Computed properties of Ti2PdAu3 (P4mm)

This crystal was built from Zr2PdAu3 (P4mm) by replacing Zr by Ti.

Method
We optimised the atoms and lattice with plane-wave r2SCAN in our DFT code, keeping the symmetry. For comparison we relaxed it with the hybrid HSE06 (our DFT code) and PBEsol (our DFT code).

Computing times, on virtual CPUs of a shared AMD EPYC server
Method | k-points | One run
r2SCAN (our DFT code) | 11×11×5 | 70 s on 1 CPU
PBEsol (our DFT code) | 11×11×5 | 31 s on 1 CPU
OFR2 (VASP) | 11×11×5 | not given
r2SCAN+SOC (our DFT code) | 11×11×5 | 2.1 min on 1 CPU
HSE06 (our DFT code) | 9×9×4 | 56 s on 4 CPUs
One run is the wall time to compute the 6-atom cell from scratch, at fixed geometry with those k-points, plus any analysis of its bands, orbitals and charges, which differs between methods.

HSE06 tends to make a metal's bands too wide and its moments too large, so a GGA is often nearer to measurement. The density of states is a broadened average over interpolated bands, and can be 20% or more from the value at the Fermi level itself.

Properties
Property | Method and value
Formation energy (eV/atom) | r2SCAN gives −0.565, HSE06 gives −0.566, PBEsol gives −0.570
Volume per atom (Å³) | r2SCAN gives 16.37, HSE06 gives 16.26, PBEsol gives 16.02
Bulk modulus (GPa) | HSE06 gives 178, PBEsol gives 183
Density of states at E_F (states/eV per atom) | r2SCAN gives 0.53, HSE06 gives 0.28, PBEsol gives 0.59
Shear modulus (GPa) | HSE06 gives 68, PBEsol gives 53
Highest phonon at Γ (cm⁻¹) | r2SCAN gives 262, HSE06 gives 270, PBEsol gives 267

It has no band gap in r2SCAN, and the states at the Fermi level are mainly Ti d. It has none in HSE06 either.

Stability
At 0 K, r2SCAN finds no imaginary vibration at the zone centre.

Structure
data_Ti2PdAu3
_symmetry_space_group_name_H-M 'P4mm'
_symmetry_Int_Tables_number 99
_cell_length_a 3.4
_cell_length_b 3.4
_cell_length_c 8.497
_cell_angle_alpha 90
_cell_angle_beta 90
_cell_angle_gamma 90
loop_
_atom_site_label
_atom_site_fract_x
_atom_site_fract_y
_atom_site_fract_z
Ti1 0 0 0.0003
Ti2 0.5 0.5 0.4885
Pd1 0 0 0.3335
Au1 0 0 0.6561
Au2 0.5 0.5 0.163
Au3 0.5 0.5 0.8334